Computed properties of Pt6CdGe (I-42m)

This crystal was built from Pt6GaGe (I-42m) by replacing Ga by Cd.

We optimised the atoms and lattice with plane-wave r2SCAN in our DFT code, keeping the symmetry. We then ran PBEsol+SOC (our DFT code) on the result. For comparison we relaxed it with the hybrid HSE06 (our DFT code) and the machine-learned potential PET-MAD-S 1.6.

Computing times, on virtual CPUs of a shared AMD EPYC server
Method | k-points | One run
r2SCAN (our DFT code) | 10×10×10 | 2.6 min on 1 CPU
PBEsol+SOC (our DFT code) | 10×10×10 | 1.9 min on 2 CPUs
HSE06 (our DFT code) | 8×8×8 | 69 s on 12 CPUs
HISS (our DFT code) | 8×8×8 | 58 s on 12 CPUs
PET-MAD-S 1.6 | n/a | under 1 s on 1 CPU
One run is the wall time to compute the 8-atom cell from scratch, at fixed geometry with those k-points, plus any analysis of its bands, orbitals and charges, which differs between methods.

HSE06 tends to make a metal's bands too wide and its moments too large, so a GGA is often nearer to measurement. The density of states is a broadened average over interpolated bands, and can be 20% or more from the value at the Fermi level itself.

The crystal is tetragonal (I-42m). Its primitive cell in POSCAR format:
Pt6CdGe
1.0
-2.8069 2.8069 3.9834
2.8069 -2.8069 3.9834
2.8069 2.8069 -3.9834
Cd Ge Pt
1 1 6
Direct
0 0 0
0.5 0.5 0
0 0.5 0.5
0.5 0 0.5
0.0464 0.4858 0
0.5142 0.5142 0.5606
0.4858 0.0464 0
0.9536 0.9536 0.4394

Property | Method and value
Formation energy (eV/atom) | r2SCAN gives −0.266, HSE06 gives −0.359, PET-MAD-S 1.6 gives −0.248
Volume per atom (Å³) | r2SCAN gives 15.69, HSE06 gives 15.55, PET-MAD-S 1.6 gives 15.78
Density of states at E_F (states/eV per atom) | r2SCAN gives 0.58, HSE06 gives 0.47, PBEsol+SOC gives 0.66

It has no band gap in r2SCAN, and the states at the Fermi level are mainly Pt d. It has none in HSE06 or HISS either. VdW-DF2 in the program VASP disagrees on the volume per atom, giving 18.00 Å³.

At 0 K, PET-MAD-S 1.6 finds it unstable, with imaginary vibration at the zone centre (down to 39i cm⁻¹).